Relaxed structures: Li

Films of Li with (110) faces were cut to different thicknesses. Each has the bulk's composition, and bare surfaces. The in-plane lattice was held at the bulk's, and all atoms relaxed.

The (110) surface of Li (Fm-3m), 6.1 Å film, relaxed in PBEsol (GPAW):
4
Lattice="3.0656 0 0 0 4.3354 0 0 0 17.5837" pbc="T T F"
Li 1.533 2.168 6.502
Li 0 0 8.085
Li 1.533 2.168 9.498
Li 0 0 11.081

The (110) surface of Li (Fm-3m), 7.6 Å film, relaxed in PBEsol (GPAW):
5
Lattice="3.0656 0 0 0 4.3354 0 0 0 19.1116" pbc="T T F"
Li 1.533 2.168 6.493
Li 0 0 8.049
Li 1.533 2.168 9.556
Li 0 0 11.062
Li 1.533 2.168 12.618

The (110) surface of Li (Fm-3m), 9.2 Å film, relaxed in PBEsol (GPAW):
6
Lattice="3.0656 0 0 0 4.3354 0 0 0 20.6394" pbc="T T F"
Li 1.533 2.168 6.486
Li 0 0 8.05
Li 1.533 2.168 9.521
Li 0 0 11.118
Li 1.533 2.168 12.589
Li 0 0 14.153

The (110) surface of Li (Fm-3m), 10.7 Å film, relaxed in PBEsol (GPAW):
7
Lattice="3.0656 0 0 0 4.3354 0 0 0 22.1673" pbc="T T F"
Li 1.533 2.168 6.501
Li 0 0 8.047
Li 1.533 2.168 9.521
Li 0 0 11.084
Li 1.533 2.168 12.646
Li 0 0 14.12
Li 1.533 2.168 15.667
